Relaxed structures: Au2CuSn3

The amount of Ag in Au2CuSn3 was varied, by putting it in place of one Au atom (next to 2 Cu and 6 Sn) in cells of 36 and 12 atoms. In each cell the atoms and the lattice relaxed.

Ag substituting for Au (next to 2 Cu and 6 Sn) in Au2CuSn3 (P-3m1), 8.33% Ag, relaxed in PBEsol (VASP):
{"group": "P-31m", "cell": {"a": 7.379, "c": 16.053}, "sites": [["Ag", "1b", 0, 0, 0.5], ["Au", "1a", 0, 0, 0], ["Au", "2c", "1/3", "2/3", 0], ["Au", "2d", "1/3", "2/3", 0.5], ["Au", "2e", 0, 0, 0.1762], ["Au", "4h", "1/3", "2/3", 0.176], ["Cu", "2e", 0, 0, 0.3382], ["Cu", "4h", "1/3", "2/3", 0.3375], ["Sn", "6k", 0, 0.3334, 0.0875], ["Sn", "6k", 0, 0.3336, 0.7369], ["Sn", "6k", 0, 0.334, 0.4117]]}

Ag substituting for Au (next to 2 Cu and 6 Sn) in Au2CuSn3 (P-3m1), 25% Ag, relaxed in PBEsol (VASP):
12
Lattice="4.2596 0 0 -2.1298 3.6889 0 0 0 16.0809" pbc="T T T"
Au 0 0 0
Sn 0 2.459 1.41
Au 0 0 2.826
Sn 2.13 1.23 4.23
Cu 0 0 5.425
Sn 0 2.459 6.595
Ag 0 0 8.04
Sn 2.13 1.23 9.486
Cu 0 0 10.656
Sn 0 2.459 11.85
Au 0 0 13.255
Sn 2.13 1.23 14.671
